Orthorhombic Nb3Ru6AlNi2 from first principles

Nb3Ru6AlNi2 was built from NbRu2Al (Fm-3m) by replacing 66.7% of the Al by Ti in an ordered pattern, then replacing Ti by Ni.

Method
Structure relaxed by r2SCAN in a DFT program. Relaxed separately: the hybrid HSE06, PBEsol and the machine-learned potential MACE-MPA-0.

Computing times, on virtual CPUs of a shared Intel Xeon server
Method | k-points | One run
r2SCAN | 8×8×8 | 2.2 min on 2 CPUs
PBEsol | 8×8×8 | 2.9 min on 1 CPU
r2SCAN+rVV10 | 8×8×8 | 98 s on 2 CPUs
HSE06 | 8×8×8 | 2.4 min on 16 CPUs
MACE-MPA-0 | n/a | under 1 s on 1 CPU
One run is the wall time to compute the 12-atom cell from scratch, at fixed geometry with those k-points, plus any analysis of its bands, orbitals and charges, which differs between methods.

A machine-learned potential finds that this structure, once disturbed, distorts and gains at least 16 meV per atom. The properties listed below are for a state with no moment on Ni. HSE06 tends to make a metal's bands too wide and its moments too large, so a GGA is often nearer to measurement. The density of states is a broadened average over interpolated bands, and can be 20% or more from the value at the Fermi level itself.

Structure
The crystal is orthorhombic (Immm). Its primitive cell in POSCAR format:
Nb3Ru6AlNi2
1.0
3.0364 -3.0364 0
0 0 6.1142
-6.0856 -3.0492 -3.0571
Ni Al Nb Ru
2 1 3 6
Direct
0.6663 0.1663 0.3326
0.3337 0.8337 0.6674
0 0.5 0
0 0 0
0.3268 0.3268 0.6536
0.6732 0.6732 0.3464
0.8368 0.0917 0.6736
0.1632 0.4181 0.3264
0.5 0.7438 0
0.5 0.2562 0
0.8368 0.5819 0.6736
0.1632 0.9083 0.3264

Properties
Method | Formation energy (eV/atom) | Volume per atom (Å³) | Bulk modulus (GPa) | Density of states within 0.4 eV of E_F (states/eV per atom)
r2SCAN | −0.261 | 14.13 | n/a | 1.04
HSE06 | −0.320 | 13.98 | n/a | 0.72
PBEsol | −0.208 | 13.92 | n/a | 1.08
MACE-MPA-0 | −0.220 | 14.51 | 249 | n/a

It has no band gap in r2SCAN, and the states at the Fermi level are mainly Ru d and Ni d. It has none in HSE06 either.

Stability
At 0 K, PBEsol finds a vibration that is very soft or unstable.